Relaxed structures from a DFT study of B on O's site in HfO2 (P21/c)

They can include metastable forms and reference structures, such as a clean host or a free molecule. Learned potentials proposed many of the starting structures, and made any amorphous part.

A periodic cell (BHf24O47, net moment 1 μB), relaxed in HSE06:
72
Lattice="5.9776 -5.1817 -5.2301 5.9776 5.1817 -5.2301 3.3847 0 10.4407" pbc="T T T"
O 8.504 0.869 -7.033
Hf 10.277 -0.207 -6.744
Hf 7.313 -2.812 -6.314
B 13.205 0.029 -6.31
Hf 7.321 2.357 -6.299
O 9.008 -1.727 -6.031
O 10.706 1.299 -5.305
O 6.219 -1.261 -5.119
O 11.249 -1.34 -5.104
O 6.221 3.917 -5.123
O 8.002 -3.468 -4.366
O 8.002 1.747 -4.388
Hf 9.713 -2.363 -4.128
Hf 9.773 2.791 -4.13
Hf 12.022 0.209 -3.814
Hf 6.853 0.199 -3.695
O 8.574 -0.852 -3.412
O 5.344 -3.876 -2.748
O 5.273 1.278 -2.73
O 10.41 1.317 -2.725
O 5.746 3.739 -2.559
O 5.781 -1.385 -2.51
O 10.892 -1.339 -2.519
O 12.72 0.818 -1.827
O 2.498 0.852 -1.81
O 7.619 0.908 -1.794
Hf 14.45 -0.208 -1.552
Hf 4.227 -0.281 -1.537
Hf 9.337 -0.217 -1.536
Hf 6.339 2.322 -1.108
Hf 6.465 -2.952 -1.02
O 8.206 -1.823 -0.862
O 7.845 3.878 -0.854
O 3.023 -1.719 -0.783
O 4.858 1.215 -0.12
O 9.95 1.296 -0.135
O 5.369 -1.274 0.088
O 10.487 -1.222 0.097
O 7.203 1.767 0.741
O 12.296 1.713 0.77
O 7.081 -3.256 0.989
Hf 8.906 -2.365 1.073
Hf 8.93 2.796 1.118
Hf 0.905 0.146 1.516
Hf 6.047 0.209 1.473
Hf 11.153 0.214 1.531
O 7.801 -0.768 1.737
O 12.848 -0.873 1.793
O 2.657 -0.825 1.819
O 7.746 4.309 1.785
O 9.556 -3.853 2.466
O 4.446 1.334 2.481
O 9.563 1.354 2.493
O 4.991 -1.356 2.688
O 10.034 -1.343 2.72
O 10.047 3.837 2.705
O 6.739 0.876 3.382
Hf 8.462 -0.215 3.684
Hf 3.523 -0.142 3.654
Hf 5.603 -2.858 4.098
Hf 5.594 2.414 4.123
O 7.298 -1.726 4.382
O 7.315 3.449 4.401
O 9.109 -3.928 5.078
O 9.113 1.239 5.096
O 4.048 1.282 5.102
O 4.408 -1.267 5.282
O 6.32 1.713 6.017
Hf 8.063 -2.394 6.294
Hf 8.026 2.783 6.289
Hf 5.154 0.211 6.75
O 6.841 -0.911 7.012

A periodic cell (BHf24O47, charge -1), relaxed in HSE06:
72
Lattice="5.9776 -5.1817 -5.2301 5.9776 5.1817 -5.2301 3.3847 0 10.4407" pbc="T T T"
O 8.505 0.865 -7.031
Hf 10.32 -0.196 -6.762
Hf 7.325 -2.811 -6.313
B 13.197 0.051 -6.31
Hf 7.331 2.361 -6.299
O 9.02 -1.727 -6.037
O 10.725 1.299 -5.307
O 6.225 -1.25 -5.139
O 11.265 -1.334 -5.11
O 6.223 3.924 -5.123
O 7.99 -3.446 -4.351
O 8.008 1.758 -4.383
Hf 9.724 -2.357 -4.135
Hf 9.788 2.808 -4.132
Hf 12.061 0.225 -3.827
Hf 6.856 0.193 -3.698
O 8.585 -0.845 -3.419
O 5.254 -3.858 -2.799
O 5.275 1.263 -2.737
O 10.408 1.323 -2.728
O 5.721 3.698 -2.587
O 5.795 -1.376 -2.541
O 10.901 -1.334 -2.527
O 2.506 0.85 -1.806
O 12.72 0.808 -1.81
O 7.613 0.887 -1.79
Hf 4.252 -0.291 -1.541
Hf 9.344 -0.218 -1.538
Hf 14.463 -0.205 -1.545
Hf 6.349 2.324 -1.114
Hf 6.523 -3.043 -1.026
O 8.229 -1.835 -0.864
O 7.852 3.808 -0.895
O 3.031 -1.723 -0.792
O 4.851 1.222 -0.118
O 9.942 1.308 -0.149
O 5.361 -1.252 0.085
O 10.495 -1.207 0.094
O 12.276 1.738 0.759
O 7.191 1.772 0.751
O 7.028 -3.177 1.068
Hf 8.891 -2.361 1.071
Hf 8.924 2.798 1.098
Hf 6.03 0.205 1.476
Hf 11.166 0.222 1.528
Hf 0.893 0.156 1.565
O 7.817 -0.731 1.72
O 12.845 -0.871 1.774
O 2.665 -0.799 1.81
O 7.766 4.316 1.783
O 9.556 -3.854 2.463
O 4.438 1.344 2.491
O 9.568 1.361 2.487
O 4.987 -1.344 2.692
O 10.034 -1.348 2.71
O 10.056 3.837 2.704
O 6.74 0.881 3.385
Hf 8.468 -0.205 3.668
Hf 3.465 -0.105 3.692
Hf 5.599 -2.847 4.075
Hf 5.596 2.422 4.119
O 7.3 -1.719 4.357
O 7.323 3.446 4.389
O 9.109 -3.914 5.065
O 9.118 1.241 5.09
O 4.079 1.307 5.116
O 4.404 -1.245 5.286
O 6.331 1.71 6.016
Hf 8.062 -2.384 6.279
Hf 8.032 2.779 6.276
Hf 5.156 0.216 6.753
O 6.84 -0.906 7.007

A periodic cell (BHf24O47, charge -2, net moment 1 μB), relaxed in HSE06:
72
Lattice="5.9776 -5.1817 -5.2301 5.9776 5.1817 -5.2301 3.3847 0 10.4407" pbc="T T T"
O 8.501 0.874 -7.027
Hf 10.342 -0.159 -6.763
Hf 7.331 -2.788 -6.307
Hf 7.327 2.375 -6.302
O 9.044 -1.707 -6.043
O 10.679 1.339 -5.3
O 11.324 -1.3 -5.136
O 6.225 -1.243 -5.138
O 6.206 3.935 -5.114
O 8.013 -3.419 -4.374
O 7.984 1.784 -4.354
Hf 9.769 -2.363 -4.15
Hf 9.764 2.814 -4.1
Hf 12.116 0.252 -3.893
Hf 6.865 0.195 -3.698
O 8.6 -0.847 -3.448
O 5.169 -3.805 -2.823
O 5.293 1.297 -2.74
O 10.401 1.303 -2.727
O 5.769 3.736 -2.56
O 10.911 -1.359 -2.539
O 5.771 -1.339 -2.534
O 12.732 0.816 -1.85
O 7.564 0.758 -1.769
O 2.497 0.874 -1.802
Hf 9.363 -0.237 -1.557
Hf 4.219 -0.219 -1.536
Hf 14.46 -0.212 -1.547
B 7.172 -4.815 -1.245
Hf 6.473 2.351 -1.102
Hf 6.386 -2.812 -1.046
O 8.203 -1.8 -0.855
O 8.327 3.183 -0.919
O 3.028 -1.703 -0.792
O 10.012 1.209 -0.118
O 4.867 1.261 -0.121
O 10.497 -1.26 0.094
O 5.313 -1.204 0.098
O 12.286 1.729 0.749
O 7.145 1.772 0.833
O 7.01 -3.14 1.03
Hf 8.881 -2.361 1.066
Hf 8.931 2.763 1.051
Hf 5.989 0.212 1.525
Hf 11.168 0.209 1.526
Hf 0.898 0.221 1.591
O 7.806 -0.732 1.731
O 7.805 4.332 1.731
O 12.867 -0.866 1.778
O 2.648 -0.779 1.799
O 9.548 -3.844 2.47
O 4.426 1.322 2.507
O 9.58 1.338 2.488
O 4.985 -1.379 2.681
O 10.043 -1.344 2.703
O 10.061 3.843 2.726
O 6.74 0.857 3.42
Hf 8.473 -0.201 3.662
Hf 3.322 -0.212 3.751
Hf 5.584 -2.852 4.066
Hf 5.566 2.379 4.121
O 7.308 -1.736 4.335
O 7.306 3.44 4.376
O 9.118 -3.905 5.06
O 9.119 1.248 5.085
O 4.026 1.274 5.126
O 4.505 -1.257 5.339
O 6.32 1.718 6.022
Hf 8.026 -2.363 6.256
Hf 8.041 2.793 6.282
Hf 5.131 0.216 6.737
O 6.845 -0.871 7.008

A periodic cell (BHf24O47, charge -3), relaxed in HSE06:
72
Lattice="5.9776 -5.1817 -5.2301 5.9776 5.1817 -5.2301 3.3847 0 10.4407" pbc="T T T"
O 8.508 0.885 -7.029
Hf 10.344 -0.159 -6.773
Hf 7.327 -2.803 -6.297
Hf 7.347 2.394 -6.293
O 9.027 -1.698 -6.042
O 10.695 1.346 -5.302
O 11.294 -1.291 -5.124
O 6.223 -1.231 -5.14
O 6.196 3.933 -5.131
O 8.002 -3.431 -4.387
O 7.998 1.797 -4.355
Hf 9.748 -2.372 -4.156
Hf 9.797 2.831 -4.106
Hf 12.127 0.25 -3.899
Hf 6.862 0.214 -3.694
O 8.592 -0.841 -3.443
O 5.156 -3.8 -2.824
O 5.289 1.285 -2.769
O 10.403 1.312 -2.729
O 5.683 3.692 -2.625
O 10.899 -1.351 -2.54
O 5.787 -1.343 -2.534
O 12.731 0.831 -1.856
O 7.559 0.789 -1.771
O 2.513 0.883 -1.808
Hf 9.355 -0.222 -1.557
Hf 4.257 -0.188 -1.538
Hf 14.455 -0.204 -1.541
B 7.101 -4.89 -1.264
Hf 6.421 -2.836 -1.053
Hf 6.558 2.484 -1.096
O 8.208 -1.782 -0.851
O 8.495 3.063 -0.935
O 3.048 -1.688 -0.797
O 10.042 1.178 -0.095
O 4.899 1.303 -0.138
O 10.497 -1.273 0.096
O 5.322 -1.174 0.1
O 12.29 1.741 0.753
O 7.161 1.827 0.842
O 7.024 -3.141 1.016
Hf 8.894 -2.355 1.068
Hf 8.974 2.758 1.074
Hf 5.991 0.243 1.51
Hf 11.175 0.208 1.524
O 7.812 -0.714 1.718
Hf 0.893 0.185 1.681
O 7.827 4.342 1.718
O 12.843 -0.871 1.757
O 2.667 -0.78 1.785
O 9.554 -3.841 2.473
O 4.429 1.331 2.494
O 9.591 1.342 2.497
O 5.008 -1.365 2.67
O 10.038 -1.342 2.704
O 10.07 3.849 2.733
O 6.748 0.872 3.411
Hf 8.473 -0.199 3.657
Hf 3.204 -0.216 3.757
Hf 5.568 -2.83 4.068
Hf 5.537 2.369 4.107
O 7.304 -1.725 4.33
O 7.284 3.445 4.352
O 9.089 -3.889 5.046
O 4.004 1.273 5.131
O 9.127 1.254 5.072
O 4.54 -1.257 5.364
O 6.308 1.705 5.997
Hf 8.025 2.778 6.247
Hf 8.033 -2.359 6.254
Hf 5.134 0.214 6.737
O 6.859 -0.861 7.009

A periodic cell (BHf24O47, charge +5), relaxed in DD-RSH-CAM:
72
Lattice="5.9776 -5.1817 -5.2301 5.9776 5.1817 -5.2301 3.3847 0 10.4407" pbc="T T T"
O 8.564 0.914 -7.107
Hf 10.205 -0.231 -6.778
Hf 7.292 -2.788 -6.295
Hf 7.316 2.346 -6.317
O 9.003 -1.727 -6.021
O 10.868 1.272 -5.31
O 11.277 -1.285 -5.152
O 6.175 3.89 -5.155
O 6.201 -1.286 -5.114
O 8.038 1.685 -4.468
O 8.042 -3.555 -4.363
Hf 9.683 -2.376 -4.157
Hf 9.735 2.77 -4.172
Hf 6.847 0.209 -3.723
Hf 11.81 0.169 -3.721
O 8.544 -0.879 -3.4
O 5.233 1.31 -2.751
O 5.566 -3.901 -2.652
O 10.374 1.318 -2.721
O 10.877 -1.31 -2.564
O 5.77 3.79 -2.553
O 5.72 -1.328 -2.527
O 12.73 0.806 -1.946
O 2.48 0.882 -1.86
O 7.593 0.962 -1.824
Hf 4.151 -0.232 -1.562
Hf 14.487 -0.12 -1.575
Hf 9.265 -0.212 -1.544
Hf 6.246 2.331 -1.15
Hf 6.35 -2.667 -1.079
O 8.157 -1.812 -0.854
O 2.992 -1.676 -0.743
O 4.874 1.225 -0.123
O 9.978 1.216 -0.099
O 5.371 -1.284 0.051
O 10.472 -1.324 0.056
B 8.129 -4.748 0.287
O 7.311 -3.617 0.701
O 12.338 1.654 0.712
O 7.23 1.899 0.676
Hf 8.984 -2.301 1.114
Hf 9.025 2.661 1.132
O 7.947 4.602 1.343
Hf 0.852 0.069 1.438
Hf 6.103 0.241 1.445
Hf 11.182 0.176 1.508
O 7.768 -0.838 1.721
O 12.865 -0.915 1.769
O 2.578 -0.946 1.956
O 9.561 -3.791 2.544
O 4.458 1.347 2.531
O 9.607 1.311 2.51
O 5.048 -1.379 2.585
O 10.046 -1.309 2.714
O 9.981 3.842 2.671
O 6.765 0.882 3.306
Hf 3.644 -0.223 3.524
Hf 8.463 -0.227 3.695
Hf 5.682 2.472 4.045
Hf 5.623 -2.868 4.1
O 7.351 3.449 4.237
O 1.756 -0.065 4.254
O 7.297 -1.74 4.4
O 9.12 -3.968 5.114
O 9.105 1.233 5.088
O 4.349 -1.394 5.154
O 3.6 0.999 5.311
O 6.189 1.703 5.889
Hf 7.998 2.741 6.245
Hf 8.038 -2.4 6.28
Hf 5.126 0.183 6.786
O 6.788 -0.938 7.02

A periodic cell (BHf24O47, charge +4, net moment 1 μB), relaxed in DD-RSH-CAM:
72
Lattice="5.9776 -5.1817 -5.2301 5.9776 5.1817 -5.2301 3.3847 0 10.4407" pbc="T T T"
O 8.55 0.905 -7.096
Hf 10.205 -0.25 -6.771
Hf 7.305 -2.803 -6.284
Hf 7.298 2.34 -6.331
O 9.007 -1.745 -6.014
O 10.88 1.242 -5.32
O 11.286 -1.306 -5.156
O 6.209 -1.288 -5.108
O 6.179 3.895 -5.122
O 8.04 1.668 -4.479
O 8.037 -3.552 -4.349
Hf 9.71 -2.419 -4.154
Hf 9.74 2.754 -4.181
Hf 11.829 0.138 -3.739
Hf 6.867 0.186 -3.716
O 8.573 -0.903 -3.407
O 5.259 1.301 -2.752
O 5.479 -3.892 -2.69
O 10.399 1.298 -2.741
O 10.904 -1.352 -2.569
O 5.745 -1.352 -2.517
O 5.792 3.792 -2.518
O 12.741 0.746 -1.939
O 2.482 0.856 -1.835
O 7.594 0.876 -1.816
Hf 4.181 -0.246 -1.547
Hf 9.289 -0.235 -1.548
Hf 14.497 -0.125 -1.507
O 7.641 -4.64 -1.217
Hf 6.408 -2.737 -1.097
Hf 6.35 2.318 -1.122
O 8.169 -1.776 -0.813
O 2.985 -1.692 -0.758
O 4.884 1.207 -0.11
O 10.002 1.224 -0.125
O 5.368 -1.314 0.062
O 10.491 -1.311 0.068
B 8.073 -4.56 0.188
O 12.355 1.643 0.707
O 7.285 -3.511 0.808
O 7.184 1.829 0.768
Hf 8.979 2.7 1.01
O 7.878 4.614 1.035
Hf 8.995 -2.269 1.144
Hf 0.854 0.082 1.491
Hf 6.062 0.205 1.473
Hf 11.177 0.197 1.511
O 12.866 -0.921 1.78
O 7.768 -0.831 1.755
O 2.57 -0.956 1.933
O 9.598 1.325 2.472
O 9.55 -3.804 2.56
O 5.014 -1.4 2.611
O 4.433 1.286 2.554
O 10.064 -1.311 2.728
O 9.896 3.858 2.651
O 6.743 0.842 3.36
Hf 3.57 -0.3 3.57
Hf 8.466 -0.22 3.694
Hf 5.64 -2.881 4.088
Hf 5.674 2.43 4.064
O 7.348 3.424 4.261
O 7.332 -1.778 4.376
O 9.134 -3.972 5.133
O 9.105 1.237 5.086
O 4.484 -1.33 5.198
O 3.575 1.031 5.3
O 6.177 1.7 5.924
Hf 8.043 -2.402 6.293
Hf 8 2.732 6.272
Hf 5.115 0.163 6.793
O 6.794 -0.944 7.03

A periodic cell (BHf24O47, charge +3), relaxed in DD-RSH-CAM:
72
Lattice="5.9776 -5.1817 -5.2301 5.9776 5.1817 -5.2301 3.3847 0 10.4407" pbc="T T T"
O 8.455 0.871 -7.057
Hf 10.153 -0.228 -6.763
Hf 7.297 2.381 -6.306
O 8.997 -1.78 -5.998
O 10.806 1.257 -5.33
O 11.36 -1.233 -5.177
O 6.234 -1.249 -5.14
O 6.178 3.921 -5.109
O 7.968 1.799 -4.382
Hf 9.848 -2.252 -4.177
Hf 9.719 2.794 -4.145
O 8.007 -3.258 -3.738
Hf 6.878 0.204 -3.713
Hf 12.032 0.225 -3.726
O 8.726 -0.655 -3.569
O 5.372 -3.888 -2.661
O 5.311 1.34 -2.696
O 10.447 1.342 -2.712
O 10.974 -1.322 -2.561
O 5.749 -1.331 -2.536
O 5.789 3.866 -2.508
B 8.484 -3.375 -2.348
O 12.796 0.932 -1.893
O 7.581 0.741 -1.747
O 2.461 0.88 -1.73
Hf 9.384 -0.165 -1.633
O 8.299 -2.2 -1.459
Hf 4.182 -0.188 -1.53
Hf 14.445 -0.226 -1.528
Hf 6.285 -2.783 -1.114
Hf 6.436 2.349 -1.088
O 3.041 -1.719 -0.776
O 8.132 3.454 -0.811
O 10.032 1.236 -0.136
O 10.312 -1.299 0.042
O 4.844 1.252 -0.025
O 5.371 -1.288 0.056
O 7.211 -3.477 0.635
O 7.169 1.72 0.784
O 12.37 1.659 0.754
Hf 8.928 -2.505 1.077
Hf 8.889 2.783 1.088
Hf 6.072 0.146 1.461
Hf 11.11 0.214 1.495
O 7.74 -0.903 1.649
Hf 0.867 0.123 1.553
O 12.794 -0.916 1.833
O 7.755 4.319 1.806
O 2.608 -0.844 1.855
O 9.552 -3.834 2.506
O 9.537 1.317 2.472
O 4.927 -1.307 2.699
O 9.984 -1.334 2.686
O 4.017 1.499 2.696
O 10.02 3.844 2.737
O 6.618 0.857 3.326
Hf 8.436 -0.174 3.663
Hf 3.416 -0.333 3.76
Hf 5.618 -2.819 4.146
Hf 10.63 -2.722 4.051
Hf 5.557 2.394 4.19
O 7.316 -1.694 4.417
O 7.249 3.486 4.442
O 9.286 -3.911 5.146
O 9.088 1.245 5.08
O 4.022 1.173 5.185
O 4.505 -1.318 5.357
O 6.303 1.706 6.027
Hf 8.058 -2.365 6.288
Hf 8.017 2.785 6.309
Hf 5.146 0.169 6.78
O 6.85 -0.887 7.05

A periodic cell (BHf24O47, charge +2, net moment 1 μB), relaxed in DD-RSH-CAM:
72
Lattice="5.9776 -5.1817 -5.2301 5.9776 5.1817 -5.2301 3.3847 0 10.4407" pbc="T T T"
O 8.51 0.892 -7.061
Hf 10.191 -0.174 -6.698
Hf 7.312 -2.775 -6.342
Hf 7.315 2.371 -6.31
O 9.018 -1.697 -6.022
O 10.77 1.295 -5.318
O 11.271 -1.308 -5.074
O 6.217 -1.246 -5.119
O 6.181 3.91 -5.09
O 8.039 -3.437 -4.408
O 8.025 1.745 -4.428
Hf 9.726 -2.339 -4.126
Hf 9.76 2.792 -4.143
Hf 6.867 0.231 -3.7
Hf 12.001 0.208 -3.744
O 8.575 -0.829 -3.422
O 5.452 -3.809 -2.742
O 10.422 1.331 -2.724
O 5.319 1.468 -2.725
O 5.758 -1.281 -2.501
O 10.871 -1.325 -2.511
O 6.098 4.107 -2.232
O 12.735 0.863 -1.858
O 2.499 0.896 -1.845
O 7.62 0.907 -1.802
Hf 14.434 -0.196 -1.572
Hf 4.178 -0.236 -1.534
Hf 9.332 -0.204 -1.537
B 7.057 4.864 -1.363
Hf 6.405 -2.811 -1.052
Hf 6.375 2.292 -1.041
O 8.195 -1.836 -0.904
O 3.017 -1.692 -0.784
O 7.926 3.822 -0.805
O 4.88 1.213 -0.113
O 9.988 1.276 -0.121
O 5.368 -1.294 0.086
O 10.476 -1.25 0.096
O 7.229 1.724 0.743
O 7.161 -3.414 0.808
O 12.341 1.685 0.761
Hf 8.907 -2.39 1.049
Hf 8.932 2.794 1.128
Hf 0.925 0.216 1.393
Hf 6.052 0.193 1.489
Hf 11.169 0.202 1.509
O 7.763 -0.851 1.753
O 12.983 -0.881 1.844
O 2.661 -0.814 1.796
O 7.725 4.288 1.804
O 9.558 -3.848 2.447
O 4.438 1.334 2.48
O 9.595 1.342 2.474
O 4.967 -1.341 2.699
O 10.052 -1.326 2.701
O 10.033 3.847 2.714
O 6.751 0.882 3.354
Hf 3.528 -0.187 3.628
Hf 8.463 -0.221 3.666
Hf 5.608 -2.84 4.125
Hf 5.561 2.4 4.081
O 7.293 -1.707 4.409
O 7.274 3.462 4.377
O 9.143 -3.915 5.052
O 9.115 1.247 5.076
O 4.008 1.25 5.063
O 4.42 -1.284 5.288
O 6.288 1.698 5.958
Hf 7.958 2.739 6.191
Hf 8.06 -2.358 6.289
Hf 5.128 0.199 6.737
O 6.839 -0.882 7.021

A periodic cell (BHf24O47, charge +1), relaxed in DD-RSH-CAM:
72
Lattice="5.9776 -5.1817 -5.2301 5.9776 5.1817 -5.2301 3.3847 0 10.4407" pbc="T T T"
O 8.533 0.904 -7.064
Hf 10.272 -0.159 -6.684
Hf 7.332 -2.771 -6.348
Hf 7.329 2.368 -6.312
O 9.021 -1.684 -6.023
O 10.699 1.338 -5.293
O 11.247 -1.35 -5.059
O 6.221 -1.242 -5.125
O 6.177 3.911 -5.097
O 8.038 -3.44 -4.431
O 8.011 1.755 -4.422
Hf 9.711 -2.34 -4.121
Hf 9.766 2.8 -4.133
Hf 12.015 0.205 -3.81
Hf 6.864 0.234 -3.697
O 8.567 -0.829 -3.415
O 5.43 -3.826 -2.756
O 10.427 1.331 -2.727
O 5.326 1.47 -2.732
O 5.76 -1.3 -2.511
O 10.87 -1.324 -2.512
O 6.104 4.106 -2.251
O 2.515 0.897 -1.856
O 12.741 0.868 -1.876
O 7.627 0.921 -1.805
Hf 14.432 -0.188 -1.576
Hf 4.203 -0.25 -1.532
Hf 9.337 -0.203 -1.537
B 6.981 4.97 -1.304
Hf 6.434 -2.914 -1.042
Hf 6.385 2.319 -1.046
O 8.206 -1.824 -0.888
O 3.009 -1.676 -0.784
O 7.907 3.861 -0.784
O 4.888 1.211 -0.125
O 9.99 1.286 -0.128
O 5.364 -1.288 0.092
O 10.494 -1.238 0.1
O 7.233 1.729 0.737
O 12.347 1.686 0.747
O 7.163 -3.373 0.849
Hf 8.916 -2.37 1.047
Hf 8.936 2.805 1.117
Hf 0.94 0.209 1.407
Hf 6.043 0.196 1.475
Hf 11.195 0.209 1.525
O 12.987 -0.882 1.847
O 2.665 -0.81 1.782
O 7.768 -0.83 1.752
O 7.73 4.291 1.801
O 9.57 -3.844 2.44
O 4.44 1.335 2.472
O 9.605 1.348 2.47
O 4.959 -1.336 2.702
O 10.054 -1.32 2.7
O 10.036 3.853 2.709
O 6.755 0.892 3.347
Hf 3.484 -0.175 3.623
Hf 8.464 -0.214 3.662
Hf 5.61 -2.843 4.107
Hf 5.558 2.401 4.076
O 7.294 -1.7 4.401
O 7.271 3.469 4.375
O 9.145 -3.909 5.043
O 9.115 1.247 5.071
O 4.007 1.26 5.058
O 4.419 -1.278 5.286
O 6.297 1.699 5.951
Hf 7.965 2.754 6.193
Hf 8.072 -2.359 6.282
Hf 5.137 0.202 6.731
O 6.842 -0.887 7.015

A periodic cell (BHf24O47, net moment 1 μB), relaxed in DD-RSH-CAM:
72
Lattice="5.9776 -5.1817 -5.2301 5.9776 5.1817 -5.2301 3.3847 0 10.4407" pbc="T T T"
O 8.51 0.879 -7.046
Hf 10.271 -0.204 -6.745
Hf 7.316 -2.809 -6.314
B 13.206 0.027 -6.314
Hf 7.326 2.361 -6.299
O 9.001 -1.719 -6.019
O 10.713 1.301 -5.304
O 6.209 -1.263 -5.115
O 11.243 -1.337 -5.103
O 6.21 3.912 -5.123
O 8.01 -3.478 -4.379
O 8.008 1.737 -4.401
Hf 9.713 -2.364 -4.129
Hf 9.77 2.788 -4.133
Hf 12.021 0.207 -3.807
Hf 6.858 0.196 -3.696
O 8.568 -0.862 -3.4
O 5.356 -3.879 -2.753
O 5.284 1.276 -2.733
O 10.417 1.317 -2.726
O 5.735 3.74 -2.557
O 5.767 -1.379 -2.511
O 10.881 -1.341 -2.513
O 12.726 0.827 -1.837
O 2.503 0.862 -1.822
O 7.623 0.916 -1.807
Hf 14.445 -0.206 -1.554
Hf 4.222 -0.277 -1.538
Hf 9.334 -0.215 -1.537
Hf 6.343 2.326 -1.111
Hf 6.455 -2.935 -1.015
O 8.198 -1.811 -0.847
O 3.017 -1.709 -0.772
O 7.845 3.882 -0.848
O 4.871 1.219 -0.125
O 9.96 1.297 -0.136
O 5.354 -1.268 0.095
O 10.478 -1.224 0.1
O 7.211 1.762 0.727
O 12.303 1.702 0.759
O 7.084 -3.265 0.977
Hf 8.903 -2.365 1.073
Hf 8.928 2.793 1.121
Hf 0.908 0.138 1.506
Hf 6.051 0.21 1.474
Hf 11.158 0.21 1.532
O 7.794 -0.777 1.75
O 12.842 -0.883 1.805
O 2.655 -0.835 1.831
O 7.739 4.299 1.796
O 9.564 -3.855 2.463
O 4.453 1.33 2.479
O 9.573 1.353 2.489
O 4.988 -1.359 2.688
O 10.024 -1.341 2.724
O 10.037 3.839 2.707
O 6.746 0.887 3.37
Hf 8.458 -0.212 3.685
Hf 3.534 -0.149 3.654
Hf 5.608 -2.858 4.099
Hf 5.597 2.415 4.125
O 7.292 -1.717 4.394
O 7.307 3.458 4.414
O 9.117 -3.925 5.071
O 9.123 1.241 5.092
O 4.059 1.282 5.099
O 4.402 -1.271 5.289
O 6.327 1.703 6.005
Hf 8.059 -2.397 6.293
Hf 8.023 2.781 6.289
Hf 5.158 0.211 6.752
O 6.835 -0.919 7.024

A periodic cell (BHf24O47, charge -1), relaxed in DD-RSH-CAM:
72
Lattice="5.9776 -5.1817 -5.2301 5.9776 5.1817 -5.2301 3.3847 0 10.4407" pbc="T T T"
O 8.511 0.875 -7.045
Hf 10.317 -0.194 -6.761
Hf 7.325 -2.807 -6.312
B 13.197 0.046 -6.307
Hf 7.334 2.363 -6.3
O 9.011 -1.718 -6.025
O 10.726 1.302 -5.306
O 6.215 -1.253 -5.134
O 11.259 -1.331 -5.108
O 6.213 3.918 -5.123
O 7.999 -3.456 -4.365
O 8.014 1.747 -4.397
Hf 9.726 -2.358 -4.138
Hf 9.787 2.805 -4.135
Hf 12.06 0.228 -3.826
Hf 6.86 0.189 -3.699
O 8.578 -0.857 -3.406
O 5.265 -3.861 -2.807
O 5.288 1.26 -2.739
O 10.416 1.32 -2.729
O 5.71 3.7 -2.586
O 5.782 -1.371 -2.539
O 10.889 -1.335 -2.52
O 12.726 0.815 -1.822
O 2.511 0.862 -1.82
O 7.617 0.895 -1.804
Hf 4.247 -0.286 -1.541
Hf 9.34 -0.215 -1.539
Hf 14.459 -0.204 -1.547
Hf 6.354 2.332 -1.117
Hf 6.515 -3.042 -1.015
O 7.856 3.812 -0.893
O 8.219 -1.824 -0.847
O 3.024 -1.712 -0.781
O 9.952 1.31 -0.151
O 4.865 1.229 -0.124
O 5.345 -1.244 0.09
O 10.485 -1.21 0.097
O 12.283 1.725 0.746
O 7.201 1.765 0.735
O 7.026 -3.176 1.065
Hf 8.888 -2.362 1.075
Hf 8.922 2.796 1.101
Hf 6.033 0.206 1.476
Hf 11.168 0.219 1.528
Hf 0.898 0.15 1.556
O 7.811 -0.738 1.733
O 12.837 -0.88 1.787
O 2.664 -0.81 1.822
O 7.756 4.306 1.794
O 9.565 -3.857 2.459
O 4.447 1.342 2.488
O 9.577 1.36 2.483
O 4.985 -1.345 2.692
O 10.025 -1.345 2.714
O 10.046 3.84 2.707
O 6.75 0.893 3.372
Hf 8.466 -0.204 3.67
Hf 3.478 -0.109 3.691
Hf 5.603 -2.847 4.074
Hf 5.599 2.421 4.119
O 7.292 -1.709 4.37
O 7.314 3.456 4.404
O 9.117 -3.913 5.056
O 9.128 1.243 5.086
O 4.091 1.307 5.113
O 4.395 -1.249 5.291
O 6.341 1.7 6.003
Hf 8.058 -2.387 6.279
Hf 8.032 2.778 6.279
Hf 5.16 0.216 6.752
O 6.832 -0.916 7.021

A periodic cell (BHf24O47, charge -2, net moment 1 μB), relaxed in DD-RSH-CAM:
72
Lattice="5.9776 -5.1817 -5.2301 5.9776 5.1817 -5.2301 3.3847 0 10.4407" pbc="T T T"
O 8.506 0.883 -7.042
Hf 10.34 -0.157 -6.763
Hf 7.331 -2.786 -6.307
Hf 7.33 2.378 -6.304
O 9.035 -1.698 -6.03
O 10.685 1.344 -5.302
O 11.315 -1.297 -5.132
O 6.214 -1.245 -5.133
O 6.195 3.93 -5.115
O 8.023 -3.431 -4.39
O 7.991 1.772 -4.37
Hf 9.769 -2.364 -4.151
Hf 9.762 2.81 -4.104
Hf 12.115 0.251 -3.892
Hf 6.867 0.193 -3.697
O 8.593 -0.858 -3.434
O 5.178 -3.809 -2.831
O 5.303 1.294 -2.744
O 10.409 1.302 -2.73
O 5.758 3.738 -2.558
O 10.896 -1.361 -2.532
O 5.76 -1.335 -2.53
O 12.739 0.823 -1.862
O 7.571 0.771 -1.783
O 2.503 0.885 -1.816
Hf 9.36 -0.231 -1.555
Hf 4.216 -0.214 -1.535
Hf 14.457 -0.212 -1.549
B 7.18 -4.805 -1.247
Hf 6.476 2.357 -1.102
Hf 6.382 -2.801 -1.039
O 8.327 3.187 -0.909
O 8.194 -1.782 -0.837
O 3.021 -1.694 -0.784
O 10.021 1.212 -0.12
O 4.877 1.265 -0.126
O 10.487 -1.263 0.097
O 5.299 -1.2 0.102
O 12.293 1.718 0.737
O 7.151 1.761 0.82
O 7.011 -3.143 1.024
Hf 8.879 -2.361 1.067
Hf 8.927 2.76 1.05
Hf 5.993 0.211 1.523
Hf 11.168 0.207 1.524
Hf 0.903 0.214 1.582
O 7.799 -0.742 1.746
O 7.795 4.321 1.743
O 12.859 -0.874 1.791
O 2.648 -0.791 1.81
O 9.557 -3.847 2.465
O 4.438 1.319 2.504
O 9.588 1.335 2.484
O 4.981 -1.382 2.682
O 10.035 -1.342 2.708
O 10.051 3.845 2.727
O 6.746 0.866 3.409
Hf 8.471 -0.2 3.663
Hf 3.333 -0.218 3.752
Hf 5.588 -2.854 4.067
Hf 5.569 2.382 4.122
O 7.3 -1.727 4.349
O 7.299 3.449 4.39
O 9.126 -3.903 5.053
O 4.039 1.275 5.122
O 9.128 1.25 5.081
O 4.5 -1.26 5.345
O 6.329 1.708 6.01
Hf 8.023 -2.367 6.258
Hf 8.041 2.793 6.285
Hf 5.134 0.215 6.738
O 6.839 -0.88 7.021
